Computed properties of NiCdZn2O4 (Amm2)

This crystal was derived from MgCdZn2O4 (Amm2; itself made from ZnO by substitution) by replacing Mg by Ni.

How was it computed?
VASP relaxed the cell in PBE, with PBE PAW potentials (O, Ni, Zn, Cd), a 520 eV cutoff, Gaussian smearing of 0.1 eV. A copy was also relaxed with the machine-learned potential PET-OMat-S.

Computing times, on virtual CPUs of a shared server
Method | k-points | One run
PBE (VASP) | 11×6×6 | 4.3 min on 2 CPUs
PET-OMat-S | n/a | under 1 s on 1 CPU
One run is the wall time to compute the 8-atom cell from scratch, at fixed geometry with those k-points, plus any analysis of its bands, orbitals and charges, which differs between methods.

The density of states is a broadened average over interpolated bands, and can be 20% or more from the value at the Fermi level itself. PBE often misses the gap of magnetic compounds like this one. The spins were started parallel, and another order may lie lower.

Where are the atoms?
The crystal is orthorhombic, Amm2 (No. 38), with a = 3.361 Å, b = 7.946 Å, c = 8.307 Å. Its sites are O 4e (1/2, 0.316, 0.479), 2a (0, 0, 0.689), 2a (0, 0, 0.346); Ni 2b (1/2, 0, 0.810); Zn 4d (0, 0.315, 0.006); Cd 2b (1/2, 0, 0.184).

What does the calculation predict?
Property | PBE | PET-OMat-S
Formation energy (eV/atom) | −1.021 | n/a
Spin moment per atom (μB) | 0.25 | n/a
Volume per atom (Å³) | 13.87 | 13.98
Bulk modulus (GPa) | n/a | 103
Density of states at E_F (states/eV per atom) | 0.27 | n/a

It has no band gap in PBE, and the states at the Fermi level are mainly Ni d.

What is known of its stability?
At 0 K, PET-OMat-S finds no imaginary vibration in a supercell of 16 atoms.